Relaxed structures: CoPtO3

In CoPtO3, a fraction x of the Co atoms was replaced by Fe. Every composition used one cell of 10 atoms with 2 of these sites, and the atoms and the lattice relaxed.

FeCoPt2O6 (Cmmm), spin-polarized, relaxed in PBEsol (VASP):
{"group": "Cmmm", "cell": {"a": 6.825, "b": 9.812, "c": 3.142}, "sites": [["Co", "2b", 0, 0.5, 0], ["Fe", "2a", 0, 0, 0], ["O", "4j", 0, 0.1413, 0.5], ["O", "8p", 0.2011, 0.377, 0], ["Pt", "4f", 0.25, 0.25, 0.5]]}
